Relaxed structures: NiMn

Hydrostatic pressure was applied to NiMn. The atoms and the lattice relaxed at each pressure.

NiMn (started in Pm-3m), at 5 GPa, spin-polarized, relaxed in PBEsol (VASP):
{"group": "P4/mmm", "cell": {"a": 2.844, "c": 2.845}, "sites": [["Mn", "1a", 0, 0, 0], ["Ni", "1d", 0.5, 0.5, 0.5]]}

NiMn (Pm-3m), at 10 GPa, spin-polarized, relaxed in PBEsol (VASP):
{"group": "Pm-3m", "cell": {"a": 2.822}, "sites": [["Mn", "1a", 0, 0, 0], ["Ni", "1b", 0.5, 0.5, 0.5]]}

NiMn (started in Pm-3m), at 15 GPa, spin-polarized, relaxed in PBEsol (VASP):
{"group": "P4/mmm", "cell": {"a": 2.803, "c": 2.801}, "sites": [["Mn", "1a", 0, 0, 0], ["Ni", "1d", 0.5, 0.5, 0.5]]}

NiMn (started in Pm-3m), at 20 GPa, spin-polarized, relaxed in PBEsol (VASP):
{"group": "P4/mmm", "cell": {"a": 2.756, "c": 2.84}, "sites": [["Mn", "1a", 0, 0, 0], ["Ni", "1d", 0.5, 0.5, 0.5]]}

NiMn (started in Pm-3m), at 20 GPa, spin-polarized, relaxed in PBE (Quantum ESPRESSO):
{"group": "P4/mmm", "cell": {"a": 2.819, "c": 2.818}, "sites": [["Mn", "1a", 0, 0, 0], ["Ni", "1d", 0.5, 0.5, 0.5]]}
